Sn3GeSe4 (P2/c)

The starting structure is a calculated one from the Alexandria database (agm006051201).

We optimised the atoms and lattice with plane-wave PBEsol in our DFT code, keeping the symmetry. For comparison we relaxed it with the machine-learned potential MACE-MPA-0.

Computing times, on virtual CPUs of a shared AMD EPYC server
Method | k-points | One run
PBEsol (our DFT code) | 4×3×4 | 89 s on 1 CPU
r2SCAN (VASP) | 4×3×4 | not given
rMS-RPBEl (VASP) | 4×3×4 | not given
HSE06 (our DFT code) | 2×2×2 | 72 s on 2 CPUs
MACE-MPA-0 | n/a | under 1 s on 1 CPU
One run is the wall time to compute the 16-atom cell from scratch, at fixed geometry with those k-points, plus any analysis of its bands, orbitals and charges, which differs between methods. Semilocal runs correct the energies, forces and stresses of HSE06 (our DFT code) for a coarse k-mesh, and a single run's time leaves them out.

Property | Method and value
Formation energy (eV/atom) | PBEsol gives −0.389, MACE-MPA-0 gives −0.372
Volume per atom (Å³) | PBEsol gives 25.06, MACE-MPA-0 gives 26.36
Highest TO phonon at Γ (cm⁻¹) | PBEsol gives 148, MACE-MPA-0 gives 145

It has no band gap in PBEsol.

The polar vibrations of monochalcogenides of Ge, Sn or Pb are sensitive to the pseudopotential, the basis and, with a narrow gap or none, the k-mesh. Under one functional, two programs can differ on them by tens of cm⁻¹, and even on whether the cell is stable, so a difference between methods needn't come from the functional. At 0 K, PBEsol finds it unstable, with imaginary vibration at the zone centre (down to 59i cm⁻¹).

The crystal is monoclinic (P2/c). Its primitive cell in POSCAR format:
Sn3GeSe4
1.0
7.1736 0 0.003
0 8.2751 0
-2.3906 0 6.7536
Ge Se Sn
2 8 6
Direct
0.5 0.8782 0.75
0.5 0.1218 0.25
0.2629 0.1184 0.4993
0.7371 0.8816 0.5007
0.7371 0.1184 0.0007
0.2629 0.8816 0.9993
0.2553 0.3682 0.0067
0.7447 0.6318 0.9933
0.7447 0.3682 0.4933
0.2553 0.6318 0.5067
0 0.1235 0.75
0 0.8765 0.25
0 0.6262 0.75
0 0.3738 0.25
0.5 0.3737 0.75
0.5 0.6263 0.25

Sn has 6 Se at 2.92 to 3.01 Å; Ge has 6 Se at 2.83 to 2.87 Å.